Relaxed structures: DyMn2Si2

Films of DyMn2Si2 with (100) faces were cut to different thicknesses. Each has the bulk's composition, and bare surfaces. The in-plane lattice was held at the bulk's, and all atoms relaxed.

DyMn2Si2 (I4/mmm), spin-polarized, relaxed in PBEsol:
{"group": "I4/mmm", "cell": {"a": 3.852, "c": 10.14}, "sites": [["Dy", "2a", 0, 0, 0], ["Mn", "4d", 0, 0.5, 0.25], ["Si", "4e", 0, 0, 0.3793]]}

The (100) surface of DyMn2Si2 (I4/mmm), 3.9 Å film, spin-polarized, relaxed in PBEsol:
10
Lattice="10.1396 0 0 0 3.8518 0 0 0 14.9259" pbc="T T F"
Si 1.243 1.926 6.265
Si 8.897 1.926 6.265
Mn 2.517 0 6.61
Mn 7.623 0 6.61
Dy 5.07 1.926 6.879
Dy 0 0 8.047
Mn 2.553 1.926 8.316
Mn 7.587 1.926 8.316
Si 3.827 0 8.661
Si 6.312 0 8.661
